Computed properties of LuHf2Zr (P-6m2)

The starting structure is that of HfZr (P-6m2), with 1/2 of the Zr replaced by Lu in one ordered arrangement.

How was it computed?
The geometry is from PBEsol (VASP, 500 eV cutoff) under symmetry constraints. Values from the machine-learned potential MACE-MPA-0 follow a separate relaxation.

Computing times, on virtual CPUs of a shared server
Method | k-points | One run
PBEsol (VASP) | 14×14×4 | 99 s on 1 CPU
MACE-MPA-0 | n/a | under 1 s on 1 CPU
One run is the wall time to compute the 4-atom cell from scratch, at fixed geometry with those k-points, plus any analysis of its bands, orbitals and charges, which differs between methods.

The density of states is a broadened average over interpolated bands, and can be 20% or more from the value at the Fermi level itself. The Fermi velocity is from interpolated bands, which at times puts it 10 to 20% too low.

What does the calculation predict?
Property | PBEsol | MACE-MPA-0
Formation energy (eV/atom) | 0.034 | 0.055
Volume per atom (Å³) | 22.89 | 24.08
Bulk modulus (GPa) | n/a | 79
Density of states at E_F (states/eV per atom) | 0.87 | n/a
Shear modulus (GPa) | n/a | 41
Debye temperature from elasticity (K) | n/a | 224
Highest phonon at Γ (cm⁻¹) | n/a | 101
Mean Fermi velocity (10⁵ m/s) | 2.8 | n/a

It has no band gap in PBEsol.

What is known of its stability?
At 0 K, PBEsol in the program GPAW finds no imaginary vibration at the zone centre. In PBEsol it is unstable against its elements.

Where are the atoms?
data_LuHf2Zr
_symmetry_space_group_name_H-M 'P-6m2'
_symmetry_Int_Tables_number 187
_cell_length_a 3.221
_cell_length_b 3.221
_cell_length_c 10.191
_cell_angle_alpha 90
_cell_angle_beta 90
_cell_angle_gamma 120
loop_
_atom_site_label
_atom_site_fract_x
_atom_site_fract_y
_atom_site_fract_z
Zr1 0.6667 0.3333 0
Lu1 0.6667 0.3333 0.5
Hf1 0 0 0.243